Relaxed structures: NbPtCu

One point defect at a time was put into NbPtCu: Cu vacancy; Nb vacancy; Pt vacancy. The perfect cell has 36 atoms. Its lattice was held, and the atoms relaxed.

NbPtCu (P-6m2), relaxed in PBEsol:
{"group": "P-6m2", "cell": {"a": 4.319, "c": 2.706}, "sites": [["Cu", "1d", "1/3", "2/3", 0.5], ["Nb", "1e", "2/3", "1/3", 0], ["Pt", "1b", 0, 0, 0.5]]}

NbPtCu (P-6m2), relaxed in r2SCAN+SOC:
{"group": "P-6m2", "cell": {"a": 4.345, "c": 2.717}, "sites": [["Cu", "1d", "1/3", "2/3", 0.5], ["Nb", "1e", "2/3", "1/3", 0], ["Pt", "1b", 0, 0, 0.5]]}

A neutral Cu vacancy in NbPtCu (P-6m2), 36-atom cell, relaxed in r2SCAN:
{"group": "P-6m2", "cell": {"a": 8.69, "c": 8.165}, "sites": [["Cu", "2g", 0, 0, 0.3365], ["Cu", "3j", 0.5026, 0.0051, 0], ["Cu", "6n", 0.5007, 0.0013, 0.3332], ["Nb", "1f", "2/3", "1/3", 0.5], ["Nb", "2i", "2/3", "1/3", 0.1729], ["Nb", "3k", 0.1676, 0.3352, 0.5], ["Nb", "6n", 0.1678, 0.3357, 0.1717], ["Pt", "1c", "1/3", "2/3", 0], ["Pt", "2h", "1/3", "2/3", 0.3324], ["Pt", "3j", 0.3144, 0.1572, 0], ["Pt", "6n", 0.332, 0.166, 0.3313]]}

A neutral Cu vacancy in NbPtCu (P-6m2), 36-atom cell, relaxed in PBEsol:
{"group": "P-6m2", "cell": {"a": 8.639, "c": 8.117}, "sites": [["Cu", "2g", 0, 0, 0.1673], ["Cu", "3k", 0.5026, 0.0052, 0.5], ["Cu", "6n", 0.5007, 0.0013, 0.1665], ["Nb", "1e", "2/3", "1/3", 0], ["Nb", "2i", "2/3", "1/3", 0.3292], ["Nb", "3j", 0.167, 0.334, 0], ["Nb", "6n", 0.1682, 0.3364, 0.3299], ["Pt", "1d", "1/3", "2/3", 0.5], ["Pt", "2h", "1/3", "2/3", 0.167], ["Pt", "3k", 0.3142, 0.1571, 0.5], ["Pt", "6n", 0.332, 0.166, 0.1683]]}

A neutral Cu vacancy in NbPtCu (P-6m2), 36-atom cell, relaxed in r2SCAN+SOC:
{"group": "P-6m2", "cell": {"a": 8.689, "c": 8.152}, "sites": [["Cu", "2i", "2/3", "1/3", 0.1635], ["Cu", "3k", 0.169, 0.3381, 0.5], ["Cu", "6n", 0.1672, 0.3345, 0.1668], ["Nb", "1c", "1/3", "2/3", 0], ["Nb", "2h", "1/3", "2/3", 0.3277], ["Nb", "3j", 0.3315, 0.1658, 0], ["Nb", "6n", 0.3315, 0.1657, 0.3287], ["Pt", "1b", 0, 0, 0.5], ["Pt", "2g", 0, 0, 0.1676], ["Pt", "3k", 0.5091, 0.0182, 0.5], ["Pt", "6n", 0.5006, 0.0012, 0.1686]]}

A neutral Nb vacancy in NbPtCu (P-6m2), 36-atom cell, relaxed in r2SCAN:
{"group": "P-6m2", "cell": {"a": 8.69, "c": 8.165}, "sites": [["Cu", "1d", "1/3", "2/3", 0.5], ["Cu", "2h", "1/3", "2/3", 0.1597], ["Cu", "3k", 0.3312, 0.1656, 0.5], ["Cu", "6n", 0.3311, 0.1655, 0.1628], ["Nb", "2g", 0, 0, 0.306], ["Nb", "3j", 0.502, 0.0041, 0], ["Nb", "6n", 0.5001, 0.0003, 0.3337], ["Pt", "1f", "2/3", "1/3", 0.5], ["Pt", "2i", "2/3", "1/3", 0.1659], ["Pt", "3k", 0.1647, 0.3295, 0.5], ["Pt", "6n", 0.1665, 0.3331, 0.1661]]}

A neutral Nb vacancy in NbPtCu (P-6m2), 36-atom cell, relaxed in PBEsol:
{"group": "P-6m2", "cell": {"a": 8.639, "c": 8.117}, "sites": [["Cu", "1d", "1/3", "2/3", 0.5], ["Cu", "2h", "1/3", "2/3", 0.1613], ["Cu", "3k", 0.3316, 0.1658, 0.5], ["Cu", "6n", 0.3313, 0.1656, 0.1632], ["Nb", "2g", 0, 0, 0.3079], ["Nb", "3j", 0.5019, 0.0038, 0], ["Nb", "6n", 0.5001, 0.0002, 0.3339], ["Pt", "1f", "2/3", "1/3", 0.5], ["Pt", "2i", "2/3", "1/3", 0.1659], ["Pt", "3k", 0.1648, 0.3296, 0.5], ["Pt", "6n", 0.1666, 0.3333, 0.1657]]}

A neutral Nb vacancy in NbPtCu (P-6m2), 36-atom cell, relaxed in r2SCAN+SOC:
{"group": "P-6m2", "cell": {"a": 8.689, "c": 8.152}, "sites": [["Cu", "1d", "1/3", "2/3", 0.5], ["Cu", "2h", "1/3", "2/3", 0.16], ["Cu", "3k", 0.3313, 0.1657, 0.5], ["Cu", "6n", 0.331, 0.1655, 0.1625], ["Nb", "2g", 0, 0, 0.3061], ["Nb", "3j", 0.5021, 0.0042, 0], ["Nb", "6n", 0.5001, 0.0003, 0.3339], ["Pt", "1f", "2/3", "1/3", 0.5], ["Pt", "2i", "2/3", "1/3", 0.166], ["Pt", "3k", 0.1646, 0.3292, 0.5], ["Pt", "6n", 0.1666, 0.3332, 0.1658]]}

A neutral Pt vacancy in NbPtCu (P-6m2), 36-atom cell, relaxed in r2SCAN:
{"group": "P-6m2", "cell": {"a": 8.69, "c": 8.165}, "sites": [["Cu", "1e", "2/3", "1/3", 0], ["Cu", "2i", "2/3", "1/3", 0.3486], ["Cu", "3j", 0.1416, 0.2831, 0], ["Cu", "6n", 0.1619, 0.3238, 0.3291], ["Nb", "1d", "1/3", "2/3", 0.5], ["Nb", "2h", "1/3", "2/3", 0.1668], ["Nb", "3k", 0.316, 0.158, 0.5], ["Nb", "6n", 0.3542, 0.1771, 0.1753], ["Pt", "2g", 0, 0, 0.2296], ["Pt", "3j", 0.0115, 0.5058, 0], ["Pt", "6n", 0.0034, 0.5017, 0.3355]]}

A neutral Pt vacancy in NbPtCu (P-6m2), 36-atom cell, relaxed in PBEsol:
{"group": "P-6m2", "cell": {"a": 8.639, "c": 8.117}, "sites": [["Cu", "1f", "2/3", "1/3", 0.5], ["Cu", "2i", "2/3", "1/3", 0.1519], ["Cu", "3k", 0.1422, 0.2843, 0.5], ["Cu", "6n", 0.1618, 0.3236, 0.1711], ["Nb", "1c", "1/3", "2/3", 0], ["Nb", "2h", "1/3", "2/3", 0.3327], ["Nb", "3j", 0.3158, 0.1579, 0], ["Nb", "6n", 0.3545, 0.1772, 0.3257], ["Pt", "2g", 0, 0, 0.2719], ["Pt", "3k", 0.0112, 0.5056, 0.5], ["Pt", "6n", 0.0035, 0.5018, 0.1645]]}

A neutral Pt vacancy in NbPtCu (P-6m2), 36-atom cell, relaxed in r2SCAN+SOC:
{"group": "P-6m2", "cell": {"a": 8.689, "c": 8.152}, "sites": [["Cu", "1b", 0, 0, 0.5], ["Cu", "2g", 0, 0, 0.1512], ["Cu", "3k", 0.0501, 0.525, 0.5], ["Cu", "6n", 0.0091, 0.5046, 0.1715], ["Nb", "1e", "2/3", "1/3", 0], ["Nb", "2i", "2/3", "1/3", 0.3328], ["Nb", "3j", 0.1757, 0.3515, 0], ["Nb", "6n", 0.1563, 0.3126, 0.3249], ["Pt", "2h", "1/3", "2/3", 0.2693], ["Pt", "3k", 0.3447, 0.1724, 0.5], ["Pt", "6n", 0.3365, 0.1682, 0.1644]]}
